Relaxed structures: In3GaP3As

In In3GaP3As, every P atom was replaced by N or Sb. Each began in the structure of In3GaP3As, and the atoms and the lattice relaxed within its symmetry.

In3GaP3As (Amm2), relaxed in PBEsol (Quantum ESPRESSO):
{"group": "Amm2", "cell": {"a": 4.117, "b": 8.218, "c": 11.656}, "sites": [["As", "2b", 0.5, 0, 0.3847], ["Ga", "2a", 0, 0, 0.5046], ["In", "2a", 0, 0, 0.0002], ["In", "4e", 0.5, 0.2461, 0.7476], ["P", "2b", 0.5, 0, 0.8756], ["P", "4d", 0, 0.2398, 0.6198]]}

In3GaP3As (Amm2), relaxed in PBE (CP2K):
{"group": "Amm2", "cell": {"a": 4.19, "b": 8.363, "c": 11.866}, "sites": [["As", "2b", 0.5, 0, 0.3848], ["Ga", "2a", 0, 0, 0.5052], ["In", "2a", 0, 0, 0.9997], ["In", "4e", 0.5, 0.2462, 0.7477], ["P", "2b", 0.5, 0, 0.8753], ["P", "4d", 0, 0.2401, 0.6199]]}

In3GaN3As (Amm2), relaxed in PBE (CP2K):
{"group": "Amm2", "cell": {"a": 3.713, "b": 7.375, "c": 10.545}, "sites": [["As", "2b", 0.5, 0, 0.3846], ["Ga", "2a", 0, 0, 0.5268], ["In", "2a", 0, 0, 0.9968], ["In", "4e", 0.5, 0.2262, 0.7376], ["N", "2b", 0.5, 0, 0.8768], ["N", "4d", 0, 0.2347, 0.6199]]}

In3GaSb3As (Amm2), relaxed in r2SCAN (VASP):
{"group": "Amm2", "cell": {"a": 4.479, "b": 9.001, "c": 12.71}, "sites": [["As", "2b", 0.5, 0, 0.3841], ["Ga", "2a", 0, 0, 0.4934], ["In", "2a", 0, 0, 0.0002], ["In", "4e", 0.5, 0.238, 0.2545], ["Sb", "2b", 0.5, 0, 0.8725], ["Sb", "4d", 0, 0.2414, 0.6204]]}

In3GaSb3As (Amm2), relaxed in PBE (CP2K):
{"group": "Amm2", "cell": {"a": 4.556, "b": 9.139, "c": 12.916}, "sites": [["As", "2b", 0.5, 0, 0.3836], ["Ga", "2a", 0, 0, 0.492], ["In", "2a", 0, 0, 0.001], ["In", "4e", 0.5, 0.2381, 0.2544], ["Sb", "2b", 0.5, 0, 0.8731], ["Sb", "4d", 0, 0.2409, 0.6207]]}
